Relaxed structures from a DFT study of Y on Si's site in Si3N4 (P63/m)

They can include metastable forms and reference structures, such as a clean host or a free molecule. Learned potentials proposed many of the starting structures, and made any amorphous part.

A periodic cell (N96Si71Y, atomic moments summing to 0.7 μB), relaxed in r2SCAN:
168
Lattice="0 13.1731 0 11.4083 6.5866 0 -3.8028 6.5866 -11.6244" pbc="T T T"
N -2.219 8.585 -10.896
N 1.022 11.008 -10.899
N 3.769 10.952 -10.899
Si 5.323 11.625 -10.9
Si -2.186 11.66 -10.9
Si 2.407 12.024 -10.9
N -2.312 13.412 -10.9
N 5.137 13.364 -10.9
Y 7.532 13.757 -10.9
N 1.343 15.118 -10.9
Si -0.219 15.843 -10.898
N 0.016 17.559 -10.896
N 4.795 17.593 -10.898
N 7.623 17.645 -10.898
N -2.816 17.678 -10.898
Si 1.607 18.242 -10.896
Si -1.319 18.611 -10.895
Si 6.208 18.596 -10.898
N 1.404 19.962 -10.896
N 5.214 21.764 -10.898
Si 3.61 22.405 -10.899
Si -1.489 8.179 -9.45
N 6.25 11.283 -9.456
N 7.614 21.964 -9.454
N -1.452 6.397 -9.443
N 0.097 8.805 -9.398
Si 0.235 10.519 -9.438
N -1.348 11.214 -9.445
N 2.39 12.965 -9.445
Si -2.405 14.332 -9.449
Si 5.093 14.324 -9.381
Si 2.177 14.687 -9.443
N -1.03 15.387 -9.436
N 3.75 15.38 -9.448
Si 4.004 17.086 -9.449
N 2.42 17.792 -9.439
N 6.169 19.556 -9.445
Si 1.426 20.906 -9.436
Si 6.025 21.273 -9.444
N 2.837 21.892 -9.447
Si 7.815 23.672 -9.434
N 6.586 15.069 -9.337
Si 7.399 15.772 -8.059
N 7.593 17.529 -8.088
Si -1.39 5.441 -7.979
N -2.37 8.581 -7.997
Si 3.607 9.24 -7.989
N 3.797 10.95 -8.004
N 1.028 11.013 -7.982
N 8.614 11.008 -7.988
Si -2.219 11.637 -8.014
Si 5.368 11.653 -7.971
Si 2.433 12.02 -7.984
N -2.401 13.372 -8.003
N 1.359 15.139 -7.986
Si -0.215 15.861 -7.98
N -0.007 17.578 -7.985
N 4.812 17.574 -7.996
Si 1.59 18.239 -7.983
Si 6.218 18.585 -8.008
N 1.415 19.96 -7.986
N 5.202 21.74 -7.992
N 5.059 13.335 -7.941
N -1.384 11.197 -6.551
N 6.203 19.539 -6.554
N -1.409 6.382 -6.528
Si 1.386 7.738 -6.533
Si -1.581 8.113 -6.537
N 2.796 8.746 -6.542
N 0.013 8.783 -6.523
Si 0.209 10.501 -6.542
Si 7.812 10.495 -6.531
N 6.229 11.202 -6.537
N 2.383 12.967 -6.533
Si 5.184 14.327 -6.529
Si 2.212 14.692 -6.536
N 6.611 15.32 -6.541
N -1.021 15.354 -6.535
N 3.802 15.37 -6.537
Si 4.009 17.081 -6.54
N 2.422 17.783 -6.533
Si 8.993 20.91 -6.548
Si 6.025 21.266 -6.541
N 7.611 21.952 -6.545
N -0.003 4.384 -5.062
Si 1.589 5.06 -5.076
Si -1.382 5.426 -5.076
N 1.412 6.786 -5.082
N 5.18 8.549 -5.094
Si 3.596 9.256 -5.091
N 1.012 11 -5.086
N 3.799 10.975 -5.09
N 8.618 11.001 -5.083
Si 5.389 11.656 -5.082
Si 2.416 12.019 -5.085
N 5.21 13.376 -5.074
N 1.382 15.147 -5.086
N 8.995 15.14 -5.078
Si -0.209 15.835 -5.07
Si 7.404 15.831 -5.098
N 4.814 17.587 -5.09
N 7.604 17.555 -5.105
Si 9.193 18.239 -5.1
Si 6.221 18.596 -5.096
N 9.015 19.961 -5.102
N 2.419 4.611 -3.623
N 6.19 6.376 -3.647
Si 1.386 7.734 -3.63
Si 6.014 8.1 -3.64
N 0.008 8.777 -3.626
N 2.781 8.765 -3.638
N 7.603 8.783 -3.644
Si 0.206 10.494 -3.64
Si 7.811 10.494 -3.631
N 6.224 11.195 -3.632
N 2.389 12.973 -3.635
N 10.005 12.953 -3.618
Si 5.191 14.329 -3.631
Si 2.22 14.704 -3.63
Si 9.829 14.681 -3.632
N -1.001 15.324 -3.628
N 6.604 15.334 -3.633
N 3.815 15.371 -3.643
Si 4.012 17.089 -3.634
N 10.031 17.788 -3.64
Si 8.986 20.912 -3.647
Si 1.583 5.049 -2.161
Si 6.237 5.432 -2.193
N 1.405 6.785 -2.174
N 5.159 8.55 -2.192
Si 3.586 9.275 -2.191
N 1.008 11.007 -2.183
N 3.795 10.992 -2.181
N 8.615 10.986 -2.175
Si 5.392 11.654 -2.183
Si 2.411 12.029 -2.187
Si 10.02 11.999 -2.164
N 5.219 13.375 -2.18
N 1.43 15.17 -2.169
N 9.007 15.155 -2.18
Si 7.411 15.826 -2.186
N 7.601 17.537 -2.172
N 4.83 17.601 -2.193
Si 9.171 18.239 -2.206
N 8.862 19.922 -2.234
Si -0.209 2.601 -2.11
N -0.014 4.357 -2.083
Si 8.894 7.737 -0.794
N 10.385 8.486 -0.833
N 3.9 15.392 -0.77
Si 4.038 3.933 -0.737
N 2.454 4.627 -0.729
N 6.193 6.378 -0.732
Si 1.397 7.746 -0.726
Si 5.978 8.099 -0.733
N 0.008 8.791 -0.718
N 2.772 8.801 -0.736
N 7.551 8.793 -0.73
Si 0.21 10.498 -0.737
Si 7.806 10.498 -0.722
N 6.222 11.206 -0.729
N 2.349 12.985 -0.723
N 9.969 12.97 -0.728
Si 5.23 14.321 -0.731
Si 9.827 14.687 -0.728
Si 2.314 14.767 -0.718
N 6.641 15.306 -0.725
N 10.052 17.869 -0.719

A periodic cell (N96Si71Y, charge +2, atomic moments summing to 2.2 μB), relaxed in r2SCAN:
168
Lattice="0 13.1731 0 11.4083 6.5866 0 -3.8028 6.5866 -11.6244" pbc="T T T"
N -2.272 8.61 -10.896
N 1.025 11.006 -10.9
N 3.763 10.95 -10.902
Si 5.317 11.608 -10.9
Si -2.083 11.667 -10.901
Si 2.407 12.026 -10.901
N -2.343 13.385 -10.9
N 5.146 13.357 -10.9
Y 7.548 13.662 -10.903
N 1.335 15.113 -10.901
Si -0.225 15.839 -10.898
N 0.012 17.554 -10.894
N 4.794 17.566 -10.898
N -2.818 17.674 -10.899
N 7.637 17.785 -10.912
Si 1.601 18.241 -10.896
Si -1.318 18.606 -10.896
Si 6.106 18.648 -10.9
N 1.396 19.959 -10.897
N 5.202 21.77 -10.899
Si 3.593 22.406 -10.9
N -1.479 6.405 -9.453
Si -1.506 8.186 -9.455
N 6.255 11.283 -9.461
N 3.743 15.378 -9.454
N 7.606 21.958 -9.461
N 0.083 8.799 -9.408
Si 0.258 10.505 -9.433
N -1.331 11.206 -9.438
N 2.398 12.965 -9.445
Si -2.418 14.332 -9.436
Si 5.072 14.318 -9.398
Si 2.164 14.682 -9.444
N 6.586 15.069 -9.353
N -1.038 15.373 -9.441
Si 3.985 17.081 -9.439
N 2.415 17.794 -9.44
N 6.143 19.565 -9.446
Si 1.419 20.901 -9.437
Si 6.01 21.294 -9.443
N 2.824 21.898 -9.445
Si 7.818 23.666 -9.435
N 7.587 17.532 -8.125
Si -1.399 5.443 -7.982
N -2.383 8.579 -7.996
Si 3.598 9.246 -7.987
N 1.034 11.008 -7.979
N 3.801 10.958 -8.007
Si -2.212 11.641 -8.011
Si 5.377 11.644 -7.973
Si 2.435 12.02 -7.983
N 5.099 13.347 -7.956
N -2.411 13.368 -8.001
N 1.353 15.138 -7.988
Si 7.399 15.777 -8.046
Si -0.223 15.859 -7.981
N -0.017 17.577 -7.991
N 4.809 17.567 -7.999
Si 1.581 18.24 -7.982
Si 6.202 18.59 -8.006
N 1.406 19.959 -7.987
N 5.195 21.747 -7.991
N 8.612 24.176 -7.99
N -1.387 11.195 -6.554
N 6.2 19.54 -6.559
N -1.415 6.381 -6.53
Si 1.383 7.739 -6.535
Si -1.584 8.109 -6.534
N 0.007 8.783 -6.528
N 2.79 8.75 -6.542
Si 0.209 10.5 -6.54
Si 7.81 10.493 -6.531
N 6.23 11.204 -6.538
N 2.396 12.969 -6.536
Si 5.182 14.335 -6.524
Si 2.208 14.692 -6.537
N 6.606 15.329 -6.545
N -1.026 15.354 -6.535
N 3.8 15.371 -6.543
Si 4.001 17.083 -6.536
N 2.414 17.781 -6.535
Si 8.988 20.911 -6.543
Si 6.019 21.269 -6.54
N 7.606 21.95 -6.547
Si 1.587 5.064 -5.078
Si -1.39 5.427 -5.077
N 1.408 6.786 -5.085
N 5.175 8.546 -5.094
Si 3.592 9.256 -5.089
N 1.011 11.003 -5.087
N 3.798 10.974 -5.088
N 8.616 10.997 -5.082
Si 5.388 11.657 -5.083
Si 2.417 12.019 -5.084
N 5.211 13.378 -5.079
N 1.378 15.145 -5.087
N 8.99 15.139 -5.08
Si -0.21 15.835 -5.074
Si 7.402 15.832 -5.096
N 4.81 17.591 -5.092
N 7.603 17.557 -5.123
Si 9.194 18.242 -5.101
Si 6.218 18.598 -5.099
N 9.013 19.963 -5.098
N -0.007 4.386 -5.047
Si 8.983 20.919 -3.651
N 2.415 4.609 -3.622
N 6.202 6.377 -3.648
Si 1.382 7.735 -3.637
Si 6.009 8.101 -3.641
N 0.004 8.777 -3.626
N 2.777 8.764 -3.636
N 7.599 8.781 -3.64
Si 0.206 10.494 -3.643
Si 7.804 10.493 -3.636
N 6.22 11.195 -3.631
N 2.386 12.973 -3.632
N 10 12.954 -3.616
Si 5.187 14.33 -3.633
Si 2.218 14.701 -3.635
Si 9.824 14.684 -3.633
N -1.004 15.33 -3.625
N 6.597 15.34 -3.636
N 3.81 15.372 -3.642
Si 4.011 17.087 -3.638
N 10.031 17.79 -3.642
Si 1.592 5.054 -2.165
Si 6.238 5.432 -2.196
N 1.393 6.781 -2.177
N 5.154 8.548 -2.191
Si 3.579 9.274 -2.189
N 1.005 11.003 -2.182
N 3.786 10.991 -2.168
N 8.614 10.977 -2.174
Si 5.384 11.654 -2.185
Si 2.404 12.031 -2.184
Si 10.003 12.003 -2.168
N 5.211 13.374 -2.182
N 1.42 15.17 -2.17
N 9 15.161 -2.183
Si 7.402 15.831 -2.189
N 7.605 17.543 -2.177
N 4.837 17.595 -2.199
Si 9.179 18.232 -2.206
N 8.896 19.932 -2.221
Si -0.209 2.602 -2.122
N -0.018 4.36 -2.047
Si 8.876 7.732 -0.78
N 10.386 8.485 -0.816
N 3.887 15.386 -0.761
Si 4.061 3.919 -0.744
N 2.475 4.622 -0.739
N 6.2 6.377 -0.735
Si 1.384 7.745 -0.741
Si 5.966 8.094 -0.734
N 0 8.785 -0.714
N 2.764 8.785 -0.731
N 7.545 8.79 -0.724
Si 0.212 10.493 -0.739
Si 7.788 10.493 -0.733
N 6.218 11.208 -0.729
N 2.322 12.993 -0.713
N 9.943 12.979 -0.728
Si 5.223 14.316 -0.733
Si 9.812 14.708 -0.731
Si 2.297 14.775 -0.714
N 6.627 15.312 -0.729
N 10.057 17.872 -0.716

A periodic cell (N48Si35Y, charge +2, net moment 3 μB), relaxed in HSE06:
84
Lattice="3.8028 -6.5866 5.8122 -7.6055 0 5.8122 -3.8028 -6.5866 -5.8122" pbc="T T T"
N -2.797 -8.748 -2.178
N -6.252 -6.379 -2.17
N -2.363 -4.541 -2.189
N -1.024 -11.251 -0.793
Si -3.612 -9.253 -0.733
N -5.179 -8.526 -0.731
N -9.075 -6.739 -0.709
N -1.476 -6.738 -0.734
Si -6.178 -5.408 -0.722
Si -1.581 -5.007 -0.728
N -4.76 -4.429 -0.726
N -1.356 -1.867 -0.736
Y -0.046 -12.711 0.643
N -2.809 -8.753 0.725
N 0.034 -8.5 0.697
Si -6.001 -8.081 0.729
Si -8.911 -7.717 0.733
Si -1.535 -7.633 0.718
N -6.202 -6.362 0.726
N -2.395 -4.534 0.727
Si -4.008 -3.916 0.731
N -3.844 -2.198 0.688
Si -2.284 -1.557 0.71
N -7.586 -8.772 0.752
N -1.35 -1.875 2.15
Si -2.587 -12.036 2.19
Si -5.442 -11.621 2.183
N -3.857 -10.932 2.157
Si -3.62 -9.228 2.184
N -5.198 -8.53 2.191
N -9.068 -6.759 2.183
N -1.468 -6.742 2.171
Si -6.184 -5.424 2.186
Si 1.383 -5.398 2.177
Si -9.109 -4.977 2.163
Si -1.593 -5.011 2.183
N -7.522 -4.356 2.216
N -4.79 -4.408 2.184
N 0.004 -4.355 2.16
Si -7.343 -2.652 2.181
Si 0.218 -2.656 2.179
N -1.014 -11.32 2.318
N -0.019 -8.807 3.479
Si -0.173 -10.529 3.617
N -2.763 -8.748 3.605
Si -6.027 -8.097 3.65
Si 1.574 -8.096 3.584
Si -9.014 -7.719 3.647
Si -1.381 -7.718 3.604
N -6.21 -6.372 3.637
N 1.261 -6.407 3.573
N -2.426 -4.563 3.63
Si -4.015 -3.878 3.635
N -3.806 -2.161 3.623
N -6.574 -2.129 3.639
Si -2.214 -1.511 3.635
Si -5.179 -1.109 3.633
N -6.204 -11.153 3.653
Si -7.831 -10.532 3.717
N -7.634 -8.774 3.774
N -3.714 -10.934 5.05
Si 1.28 -5.427 5.015
Si -5.305 -11.541 5.101
Si -3.539 -9.231 5.069
N -5.128 -8.534 5.066
N -1.401 -6.778 5.062
Si -6.213 -5.396 5.066
Si -1.626 -5.052 5.081
N -7.591 -4.356 5.103
N -4.831 -4.36 5.086
N -0.049 -4.365 5.079
Si -7.385 -2.654 5.068
N -6.089 -11.155 6.545
N -2.776 -8.723 6.534
Si -5.846 -8.042 6.525
Si -1.393 -7.703 6.527
N 1.349 -6.393 6.52
N -6.143 -6.345 6.524
N -2.457 -4.621 6.533
N -6.622 -2.042 6.53
Si -4.021 -3.905 6.555
N -5.127 -8.528 7.991
N -1.386 -6.756 7.986
N -4.822 -4.377 8.01

A periodic cell (N48Si35Y, charge +1, net moment 2 μB), relaxed in HSE06:
84
Lattice="3.8028 -6.5866 5.8122 -7.6055 0 5.8122 -3.8028 -6.5866 -5.8122" pbc="T T T"
N -2.802 -8.74 -2.179
N -2.352 -4.532 -2.196
N -6.345 -6.409 -2.136
N -1.033 -11.242 -0.83
Si -3.617 -9.253 -0.734
N -5.19 -8.534 -0.729
N -9.077 -6.739 -0.708
N -1.467 -6.738 -0.737
Si -6.181 -5.427 -0.728
Si -1.582 -5.002 -0.737
N -4.757 -4.449 -0.739
N -1.364 -1.876 -0.732
Y -0.071 -12.577 0.704
N -2.818 -8.744 0.719
N 0.033 -8.502 0.712
Si -6.006 -8.087 0.732
Si -8.929 -7.71 0.732
Si -1.534 -7.639 0.717
N -6.203 -6.369 0.735
N -2.393 -4.541 0.723
Si -4.008 -3.919 0.707
N -3.84 -2.198 0.689
Si -2.282 -1.538 0.715
N -7.598 -8.77 0.751
Si -2.505 -12.01 2.236
Si -5.42 -11.625 2.183
N -3.839 -10.946 2.163
Si -3.61 -9.247 2.183
N -5.195 -8.54 2.19
N -9.064 -6.751 2.183
N -1.464 -6.746 2.17
Si -6.176 -5.427 2.184
Si 1.383 -5.403 2.182
Si -9.093 -4.966 2.167
Si -1.592 -5.015 2.179
N -7.504 -4.351 2.226
N -4.78 -4.42 2.17
N 0.005 -4.355 2.163
Si -7.338 -2.646 2.187
Si 0.204 -2.648 2.182
N -1.364 -1.878 2.163
N -1.005 -11.27 2.269
N -0.02 -8.816 3.494
N -6.194 -11.149 3.647
Si -0.204 -10.57 3.553
N -2.77 -8.736 3.607
Si -6.025 -8.103 3.647
Si 1.562 -8.108 3.593
Si -9.012 -7.718 3.643
Si -1.372 -7.727 3.605
N -6.205 -6.376 3.638
N 1.25 -6.415 3.574
N -2.428 -4.575 3.628
Si -4.016 -3.892 3.626
N -3.82 -2.183 3.623
N -6.573 -2.127 3.647
Si -2.24 -1.504 3.644
Si -5.174 -1.107 3.636
Si -7.829 -10.543 3.703
N -7.633 -8.778 3.762
Si 1.287 -5.426 5.018
Si -5.296 -11.546 5.096
N -3.707 -10.933 5.051
Si -3.537 -9.234 5.069
N -5.129 -8.534 5.068
N -1.404 -6.781 5.064
Si -6.214 -5.4 5.068
Si -1.622 -5.055 5.08
N -7.587 -4.353 5.107
N -4.824 -4.376 5.08
N -0.049 -4.366 5.075
Si -7.391 -2.643 5.075
N -6.045 -11.117 6.542
N -2.775 -8.724 6.534
Si -5.85 -8.052 6.531
Si -1.389 -7.705 6.53
N -6.15 -6.351 6.526
N 1.352 -6.382 6.531
N -2.449 -4.617 6.533
Si -4.017 -3.907 6.547
N -6.629 -2.045 6.54
N -5.123 -8.524 7.998
N -1.41 -6.764 7.985
N -4.818 -4.386 7.995

A periodic cell (N48Si35Y, net moment 1 μB), relaxed in HSE06:
84
Lattice="3.8028 -6.5866 5.8122 -7.6055 0 5.8122 -3.8028 -6.5866 -5.8122" pbc="T T T"
N -2.803 -8.734 -2.177
N -2.347 -4.542 -2.191
N -6.356 -6.404 -2.131
N -1.03 -11.257 -0.844
Si -3.607 -9.236 -0.72
N -5.191 -8.527 -0.73
N -9.067 -6.748 -0.717
N -1.443 -6.75 -0.731
Si -6.183 -5.416 -0.727
Si -1.573 -5.025 -0.733
N -4.752 -4.454 -0.735
N -1.367 -1.869 -0.731
Y -0.078 -12.568 0.702
N -7.594 -8.766 0.737
N -2.818 -8.716 0.722
N 0.009 -8.665 0.719
Si -6.005 -8.078 0.733
Si -8.927 -7.709 0.731
Si -1.411 -7.706 0.721
N -6.207 -6.36 0.737
N -2.385 -4.543 0.723
Si -3.998 -3.923 0.707
N -3.842 -2.198 0.698
Si -2.285 -1.532 0.715
Si -2.507 -12.004 2.237
Si -5.416 -11.618 2.182
N -3.836 -10.935 2.163
Si -3.604 -9.227 2.174
N -5.198 -8.534 2.189
N -9.052 -6.759 2.188
N -1.45 -6.756 2.171
Si -6.177 -5.417 2.189
Si 1.394 -5.402 2.166
Si -9.086 -4.977 2.171
Si -1.582 -5.037 2.175
N -4.773 -4.42 2.169
N 0.007 -4.351 2.166
N -7.504 -4.339 2.227
Si -7.375 -2.627 2.178
Si 0.205 -2.648 2.186
N -1.363 -1.869 2.163
N -1.002 -11.288 2.286
N -0.026 -8.819 3.537
N -6.191 -11.153 3.647
Si -0.196 -10.568 3.556
N -2.785 -8.723 3.614
Si 1.55 -8.106 3.587
Si -1.374 -7.726 3.605
N -6.199 -6.366 3.639
N 1.245 -6.411 3.568
N -2.421 -4.575 3.624
Si -4.007 -3.89 3.622
N -3.819 -2.182 3.612
N -6.588 -2.116 3.638
Si -2.242 -1.497 3.645
Si -5.178 -1.111 3.629
Si -7.824 -10.532 3.704
N -7.63 -8.777 3.728
Si -6.03 -8.099 3.651
Si -9.002 -7.72 3.652
N -3.707 -10.921 5.049
Si 1.286 -5.424 5.01
Si -5.289 -11.554 5.095
Si -3.571 -9.212 5.073
N -5.161 -8.528 5.08
N -1.405 -6.775 5.068
Si -6.204 -5.397 5.082
Si -1.616 -5.05 5.079
N -4.819 -4.358 5.072
N -0.045 -4.355 5.077
N -7.584 -4.348 5.103
Si -7.397 -2.641 5.072
N -6.023 -11.164 6.543
N -2.786 -8.714 6.534
Si -5.991 -8.065 6.53
Si -1.395 -7.706 6.528
N 1.341 -6.377 6.53
N -6.117 -6.321 6.524
N -2.445 -4.611 6.532
Si -4.016 -3.902 6.545
N -6.63 -2.042 6.539
N -5.158 -8.521 7.986
N -1.409 -6.76 7.982
N -4.814 -4.371 7.997

A periodic cell (N48Si35Y, charge -1), relaxed in HSE06:
84
Lattice="3.8028 -6.5866 5.8122 -7.6055 0 5.8122 -3.8028 -6.5866 -5.8122" pbc="T T T"
N -2.789 -8.744 -2.176
N -2.404 -4.579 -2.186
N -6.304 -6.468 -2.109
Si -4.039 -3.964 -2.071
N -1.236 -11.07 -1.094
Si -3.565 -9.299 -0.726
N -5.145 -8.568 -0.707
N -8.98 -6.817 -0.749
N -1.484 -6.742 -0.741
Si -6.2 -5.454 -0.706
Si -1.583 -5.023 -0.731
N -1.373 -1.95 -0.744
N -4.776 -4.474 -0.608
Y -0.386 -10.492 0.732
N -7.586 -8.776 0.707
N -2.7 -8.834 0.731
N 0.058 -8.435 0.746
Si -5.996 -8.111 0.736
Si -8.964 -7.725 0.726
Si -1.385 -7.635 0.734
N -2.378 -4.56 0.744
N -3.785 -2.188 0.731
Si -2.194 -1.498 0.722
N -6.195 -6.395 0.754
Si -3.977 -3.909 0.777
Si -5.441 -11.668 2.17
N -3.868 -10.998 2.161
Si -3.575 -9.297 2.186
N -5.156 -8.559 2.183
N -8.969 -6.813 2.205
N -1.505 -6.746 2.209
Si -6.196 -5.443 2.195
Si 1.408 -5.406 2.165
Si -9.134 -5.083 2.185
Si -1.571 -5.03 2.199
N -7.547 -4.39 2.231
N -4.79 -4.434 2.194
N 0.022 -4.371 2.19
Si -7.377 -2.679 2.183
Si 0.227 -2.654 2.179
N -1.362 -1.956 2.182
Si -2.528 -12.078 2.27
N -1.234 -11.089 2.55
Si -7.836 -10.514 3.537
N 1.276 -6.459 3.546
N -6.238 -11.218 3.63
N -2.793 -8.752 3.632
N -0.029 -8.831 3.641
Si 1.561 -8.156 3.595
Si -5.999 -8.117 3.646
Si -1.385 -7.748 3.622
N -6.18 -6.388 3.646
N -2.418 -4.588 3.642
Si -4.001 -3.911 3.619
N -6.571 -2.164 3.631
N -3.791 -2.219 3.603
Si -5.156 -1.165 3.623
N -7.595 -8.794 3.653
Si -8.978 -7.744 3.653
Si -2.205 -1.562 3.654
N -3.747 -10.98 5.035
Si 1.284 -5.491 4.989
N -4.822 -4.365 5.039
Si -5.335 -11.677 5.072
Si -3.578 -9.269 5.082
N -5.147 -8.545 5.09
N -1.414 -6.804 5.083
Si -6.201 -5.396 5.069
Si -1.622 -5.081 5.089
N -7.59 -4.367 5.092
N -0.055 -4.412 5.091
Si -7.386 -2.648 5.08
N -6.029 -11.293 6.535
N -2.766 -8.778 6.538
Si -5.956 -8.001 6.534
Si -1.374 -7.753 6.532
N 1.422 -6.352 6.535
N -6.05 -6.282 6.514
N -2.463 -4.644 6.524
Si -4.015 -3.896 6.481
N -6.582 -2.143 6.536
N -4.815 -4.375 7.898
N -5.146 -8.547 7.98
N -1.406 -6.803 7.979

A periodic cell (N48Si35Y, charge +3), relaxed in HSE06:
84
Lattice="3.8028 -6.5866 5.8122 -7.6055 0 5.8122 -3.8028 -6.5866 -5.8122" pbc="T T T"
N -2.829 -8.761 -2.174
Si -1.423 -7.774 -2.151
N -6.246 -6.435 -2.194
N -2.416 -4.565 -2.186
N -1.108 -11.04 -0.822
Si -3.7 -9.281 -0.775
Si -6.185 -5.486 -0.761
Si -1.563 -5.014 -0.785
N -5.251 -8.583 -0.742
N -1.53 -6.758 -0.748
N -9.055 -6.734 -0.693
N -4.795 -4.453 -0.735
N -1.397 -2.03 -0.743
Y -0.786 -9.565 0.705
N -2.956 -8.569 0.717
Si -6.068 -8.135 0.715
Si -9.012 -7.737 0.728
Si -2.33 -6.933 0.735
N -6.181 -6.408 0.713
N -2.524 -4.954 0.744
Si -4.067 -3.962 0.727
N -3.769 -2.269 0.691
Si -2.205 -1.533 0.715
N -7.654 -8.794 0.76
Si -5.414 -11.665 2.145
N -3.829 -10.98 2.132
Si -2.446 -12.051 2.174
N -1.111 -11.029 2.244
Si -3.683 -9.278 2.208
N -5.25 -8.574 2.184
N -9.032 -6.818 2.203
N -1.509 -6.751 2.202
Si -6.216 -5.486 2.171
Si 1.38 -5.458 2.188
N -7.581 -4.425 2.203
N -4.837 -4.441 2.19
N 0.014 -4.396 2.161
Si -7.235 -2.746 2.203
Si 0.203 -2.67 2.169
N -1.411 -2.051 2.165
Si -9.15 -5.119 2.267
Si -1.559 -5.011 2.281
N -0.004 -8.799 3.457
N -6.215 -11.173 3.608
Si -7.847 -10.569 3.639
Si -0.247 -10.537 3.586
N -2.735 -8.79 3.565
Si -6.03 -8.116 3.642
Si 1.584 -8.134 3.628
Si -1.373 -7.747 3.611
N -6.26 -6.406 3.634
N 1.349 -6.435 3.604
Si -4.05 -3.911 3.648
N -3.846 -2.204 3.635
Si -2.257 -1.557 3.607
Si -5.181 -1.122 3.65
N -2.447 -4.582 3.666
N -6.544 -2.193 3.664
N -7.628 -8.811 3.871
Si -5.301 -11.599 4.991
N -3.721 -10.984 5.034
Si -3.452 -9.297 5.036
N -4.983 -8.473 4.98
N -1.397 -6.822 5.074
Si -6.236 -5.453 5.072
Si 1.356 -5.471 5.069
Si -1.616 -5.089 5.106
N -7.6 -4.392 5.117
N -4.847 -4.443 5.087
N -0.027 -4.403 5.097
Si -7.387 -2.667 5.092
N -2.713 -8.813 6.53
Si -5.55 -8.01 6.478
Si -1.321 -7.76 6.536
N -6.213 -6.462 6.528
N 1.356 -6.421 6.526
N -2.463 -4.635 6.529
Si -4.039 -3.93 6.531
N -6.609 -2.158 6.54
N -5.968 -10.923 6.569
N -6.284 -9.728 6.983
N -5.004 -8.524 8.013
N -1.41 -6.803 7.985
N -4.829 -4.442 7.971

A periodic cell (N48Si35Y, charge +3), relaxed in DD-RSH-CAM:
84
Lattice="3.8028 -6.5866 5.8122 -7.6055 0 5.8122 -3.8028 -6.5866 -5.8122" pbc="T T T"
N -2.837 -8.761 -2.176
Si -1.43 -7.778 -2.152
N -6.25 -6.431 -2.191
N -2.406 -4.567 -2.186
N -1.118 -11.034 -0.843
Si -3.705 -9.283 -0.777
Si -6.181 -5.48 -0.76
Si -1.558 -5.023 -0.787
N -5.253 -8.579 -0.743
N -1.53 -6.762 -0.75
N -9.054 -6.738 -0.69
N -4.787 -4.453 -0.727
N -1.4 -2.022 -0.742
Y -0.793 -9.592 0.71
N -2.954 -8.574 0.715
Si -6.067 -8.126 0.715
Si -9.014 -7.741 0.731
Si -2.321 -6.94 0.734
N -6.177 -6.401 0.715
N -2.511 -4.955 0.744
Si -4.057 -3.962 0.73
N -3.771 -2.268 0.693
Si -2.211 -1.526 0.716
N -7.65 -8.79 0.755
N -3.837 -10.981 2.133
Si -2.45 -12.047 2.18
Si -3.687 -9.279 2.205
N -5.251 -8.57 2.183
N -9.03 -6.819 2.204
N -1.512 -6.757 2.205
Si -6.207 -5.48 2.173
Si 1.389 -5.449 2.188
N -7.572 -4.425 2.21
N -4.827 -4.44 2.19
N 0.015 -4.398 2.162
Si -7.245 -2.745 2.204
Si 0.194 -2.67 2.168
N -1.416 -2.042 2.165
N -1.118 -11.03 2.268
Si -9.14 -5.12 2.266
Si -1.554 -5.021 2.284
N -0.006 -8.803 3.461
N -6.214 -11.178 3.612
Si -7.844 -10.566 3.633
Si -0.239 -10.543 3.595
N -2.747 -8.789 3.568
Si -6.03 -8.109 3.639
Si 1.578 -8.131 3.628
Si -1.381 -7.756 3.61
N -6.246 -6.4 3.636
N 1.349 -6.432 3.6
Si -4.04 -3.909 3.645
N -3.846 -2.203 3.634
Si -2.262 -1.549 3.61
N -2.442 -4.585 3.665
N -6.554 -2.188 3.663
Si -5.184 -1.125 3.651
N -7.627 -8.808 3.859
Si -5.296 -11.603 4.993
N -3.718 -10.983 5.031
Si -3.461 -9.296 5.036
N -4.994 -8.478 4.982
N -1.398 -6.827 5.071
Si 1.354 -5.466 5.065
Si -6.227 -5.443 5.07
Si -1.618 -5.094 5.107
N -7.598 -4.393 5.116
N -4.84 -4.434 5.083
N -0.033 -4.406 5.095
Si -7.394 -2.666 5.093
N -2.725 -8.807 6.531
Si -5.543 -8.004 6.479
Si -1.328 -7.763 6.535
N -6.192 -6.451 6.527
N 1.355 -6.413 6.526
N -2.464 -4.641 6.53
Si -4.033 -3.924 6.527
N -6.614 -2.159 6.541
N -5.957 -10.925 6.573
N -6.284 -9.747 6.979
N -5.021 -8.538 8.009
N -1.412 -6.808 7.984
Si -1.615 -5.083 7.959
N -4.822 -4.435 7.964
